SrInGe (C2/m)

The starting structure is a calculated one from the Alexandria database (agm002069150).

Structure relaxed by r2SCAN in our DFT code. Relaxed separately: PBEsol (our DFT code).

Computing times, on virtual CPUs of a shared AMD EPYC server
Method | k-points | One run
r2SCAN (our DFT code) | 9×9×6 | 82 s on 1 CPU
PBEsol (our DFT code) | 9×9×6 | 67 s on 1 CPU
r2SCAN+D3(BJ) (VASP) | 9×9×6 | not given
mBEEF (VASP) | 9×9×6 | not given
HSE03 (our DFT code) | 7×7×5 | 97 s on 4 CPUs
HSE06 (our DFT code) | 7×7×5 | 71 s on 4 CPUs
One run is the wall time to compute the 6-atom cell from scratch, at fixed geometry with those k-points, plus any analysis of its bands, orbitals and charges, which differs between methods.

The plasma energy is the unscreened one, from the bands' slopes on the Fermi surface, which was sampled on a fine grid of its own, and not on the k-mesh. It is not the plasmon's energy, which is shifted by transitions between bands. Among metals that have been measured, Drude fits to optical data mostly come within 10% of such values for simple and noble metals. They are up to about 40% lower for transition metals and their compounds, and lower still for strongly correlated ones. The mean over directions is a root mean square. The resistivity is only the part that phonons cause in a perfect, ordered crystal, by the Boltzmann equation with harmonic phonons and no thermal expansion. In tests, half of 74 compounds measured 1.1 to 2 times r2SCAN's value, or 1.2 to 2.1 times PBEsol's, in part from their defects. A quarter measured more, carbides often several times as much, and a few about a third less than was computed. The mean over directions is the inverse of the mean conductivity, and is near a polycrystal's value.

{"space_group": "C2/m (No. 12)", "abc_angstrom": [11.635, 4.412, 7.688], "angles": [90, 124.24, 90], "sites": [["Ge", "4i", 0.3237, 0, 0.2899], ["Sr", "4i", 0.0617, 0, 0.326], ["In", "4i", 0.662, 0, 0.0683]]}

Method | Formation energy (eV/atom) | Volume per atom (Å³) | Resistivity from phonons at 300 K (mean over directions), in μΩ cm | Drude plasma energy (mean over directions), in eV
r2SCAN | −0.569 | 27.19 | 48.0 | 2.66
PBEsol | −0.512 | 26.14 | 40.6 | 3.26

It has no band gap in r2SCAN. It has none in HSE03 or HSE06 either.

At 0 K, r2SCAN finds no imaginary vibration in a supercell of 108 atoms.